Relaxed structures: La2Rh4AgAs3

One point defect at a time was put into La2Rh4AgAs3: Rh vacancy (site 1 of 3); Rh vacancy (site 2 of 3); Ag-on-La antisite. The perfect cell has 30 atoms. Its lattice was held, and the atoms relaxed.

La2Rh4AgAs3 (P-4m2), relaxed in r2SCAN:
{"group": "P-4m2", "cell": {"a": 4.21, "c": 10.603}, "sites": [["Ag", "1c", 0.5, 0.5, 0.5], ["As", "1d", 0, 0, 0.5], ["As", "2g", 0, 0.5, 0.8705], ["La", "2g", 0, 0.5, 0.2556], ["Rh", "1a", 0, 0, 0], ["Rh", "1b", 0.5, 0.5, 0], ["Rh", "2g", 0, 0.5, 0.647]]}

La2Rh4AgAs3 (started in P-4m2), relaxed in PBEsol (doubtful: it relaxed to a cell whose proportions differ from the given one's by over 8%):
{"group": "C222", "cell": {"a": 5.894, "b": 5.895, "c": 10.544}, "sites": [["Ag", "2c", 0, 0.5, 0.5], ["As", "2d", 0, 0, 0.5], ["As", "4k", 0.25, 0.25, 0.1297], ["La", "4k", 0.25, 0.25, 0.7441], ["Rh", "2a", 0, 0, 0], ["Rh", "2b", 0, 0.5, 0], ["Rh", "4k", 0.25, 0.25, 0.3534]]}

A neutral Rh vacancy (site 1 of 3) in La2Rh4AgAs3 (P-4m2), 30-atom cell, relaxed in r2SCAN:
{"group": "C222", "cell": {"a": 5.955, "b": 17.864, "c": 10.603}, "sites": [["Ag", "2c", 0, 0.5, 0.5], ["Ag", "4h", 0, 0.158, 0.5], ["As", "2d", 0, 0, 0.5], ["As", "4h", 0, 0.3376, 0.5], ["As", "4k", 0.25, 0.25, 0.8614], ["As", "8l", 0.2429, 0.0849, 0.1174], ["La", "4k", 0.25, 0.25, 0.2624], ["La", "8l", 0.2448, 0.4187, 0.7535], ["Rh", "2b", 0, 0.5, 0], ["Rh", "4g", 0, 0.1746, 0], ["Rh", "4g", 0, 0.3337, 0], ["Rh", "4k", 0.25, 0.25, 0.6336], ["Rh", "8l", 0.2499, 0.0808, 0.3411]]}

A neutral Rh vacancy (site 1 of 3) in La2Rh4AgAs3 (P-4m2), 30-atom cell, relaxed in PBEsol (doubtful: it relaxed to a cell whose proportions differ from the given one's by over 8%):
{"group": "C222", "cell": {"a": 5.894, "b": 17.686, "c": 10.544}, "sites": [["Ag", "2c", 0, 0.5, 0.5], ["Ag", "4h", 0, 0.1578, 0.5], ["As", "2d", 0, 0, 0.5], ["As", "4h", 0, 0.338, 0.5], ["As", "4k", 0.25, 0.25, 0.8615], ["As", "8l", 0.2387, 0.0838, 0.1163], ["La", "4k", 0.25, 0.25, 0.2624], ["La", "8l", 0.2434, 0.4185, 0.7524], ["Rh", "2b", 0, 0.5, 0], ["Rh", "4g", 0, 0.1749, 0], ["Rh", "4g", 0, 0.3342, 0], ["Rh", "4k", 0.25, 0.25, 0.6335], ["Rh", "8l", 0.2495, 0.4191, 0.3409]]}

A neutral Rh vacancy (site 2 of 3) in La2Rh4AgAs3 (P-4m2), 30-atom cell, relaxed in r2SCAN:
{"group": "C222", "cell": {"a": 5.955, "b": 17.864, "c": 10.603}, "sites": [["Ag", "2c", 0, 0.5, 0.5], ["Ag", "4h", 0, 0.1551, 0.5], ["As", "2d", 0, 0, 0.5], ["As", "4h", 0, 0.3369, 0.5], ["As", "4k", 0.25, 0.25, 0.8595], ["As", "8l", 0.2419, 0.4147, 0.116], ["La", "4k", 0.25, 0.25, 0.2638], ["La", "8l", 0.2455, 0.0814, 0.7533], ["Rh", "2a", 0, 0, 0], ["Rh", "4g", 0, 0.1664, 0], ["Rh", "4g", 0, 0.3252, 0], ["Rh", "4k", 0.25, 0.25, 0.6307], ["Rh", "8l", 0.2417, 0.4194, 0.3392]]}

A neutral Rh vacancy (site 2 of 3) in La2Rh4AgAs3 (P-4m2), 30-atom cell, relaxed in PBEsol (doubtful: it relaxed to a cell whose proportions differ from the given one's by over 8%):
{"group": "C222", "cell": {"a": 5.894, "b": 17.686, "c": 10.544}, "sites": [["Ag", "2c", 0, 0.5, 0.5], ["Ag", "4h", 0, 0.1548, 0.5], ["As", "2d", 0, 0, 0.5], ["As", "4h", 0, 0.3377, 0.5], ["As", "4k", 0.25, 0.25, 0.8591], ["As", "8l", 0.2376, 0.4158, 0.1147], ["La", "4k", 0.25, 0.25, 0.2641], ["La", "8l", 0.2434, 0.0816, 0.7527], ["Rh", "2a", 0, 0, 0], ["Rh", "4g", 0, 0.1662, 0], ["Rh", "4g", 0, 0.3247, 0], ["Rh", "4k", 0.25, 0.25, 0.6301], ["Rh", "8l", 0.2415, 0.4193, 0.3386]]}

A neutral Ag-on-La antisite in La2Rh4AgAs3 (P-4m2), 30-atom cell, relaxed in r2SCAN:
30
Lattice="4.2105 -4.2105 0 4.2105 8.421 0 0 0 10.603" pbc="T T T"
Rh 0.084 -0.021 0.049
Rh 4.271 -0.051 0.066
Rh 6.38 2.045 0.076
Rh 2.154 2.062 0.082
Rh 4.234 4.197 0.114
As 6.362 4.226 1.28
As 2.143 -0.075 1.461
As 2.167 4.16 1.514
Ag 3.965 6.881 2.498
La 4.228 1.935 2.689
La 4.224 -2.177 2.798
Rh 4.881 4.445 3.144
Rh 1.976 -0.237 3.879
Rh 6.366 0.127 3.933
Ag 6.52 2.744 4.853
Ag 6.304 5.753 5.1
As 4.233 -0.014 5.267
Ag 2.24 2.029 5.32
As 0.161 0.03 5.549
As 4.088 4.202 5.483
Rh 4.162 -2.017 6.796
Rh 4.492 2.054 6.845
Rh 4.196 6.312 6.843
La 2.209 -0.048 7.918
La 2.152 4.201 7.922
La 6.36 4.169 8.015
As 4.311 -2.14 9.224
As 4.275 6.282 9.24
As 4.267 2.082 9.288
Rh 2.191 -2.105 10.578

A neutral Ag-on-La antisite in La2Rh4AgAs3 (P-4m2), 30-atom cell, relaxed in PBEsol (doubtful: it relaxed to a cell whose proportions differ from the given one's by over 8%):
30
Lattice="4.168 -4.168 0 4.1689 8.3368 0 0 0 10.544" pbc="T T T"
Rh 0.087 -0.021 0.037
Rh 4.236 -0.05 0.062
Rh 2.142 2.04 0.08
Rh 6.321 2.026 0.08
Rh 4.196 4.151 0.111
As 6.305 4.187 1.295
As 2.129 -0.076 1.458
As 2.151 4.12 1.517
Ag 3.917 6.845 2.471
La 4.18 1.913 2.677
La 4.189 -2.157 2.786
Rh 4.811 4.436 3.124
Rh 1.953 -0.25 3.868
Rh 6.292 0.138 3.923
Ag 6.452 2.743 4.802
Ag 6.234 5.684 5.08
As 4.175 -0.018 5.236
Ag 2.219 2.008 5.3
As 0.156 0.03 5.518
As 4.049 4.139 5.456
Rh 4.104 -1.994 6.756
Rh 4.493 2.012 6.778
Rh 4.125 6.241 6.794
La 2.178 -0.042 7.881
La 2.141 4.137 7.891
La 6.302 4.135 7.97
As 4.27 -2.115 9.173
As 4.234 2.054 9.223
As 4.23 6.215 9.186
Rh 2.168 -2.083 10.521
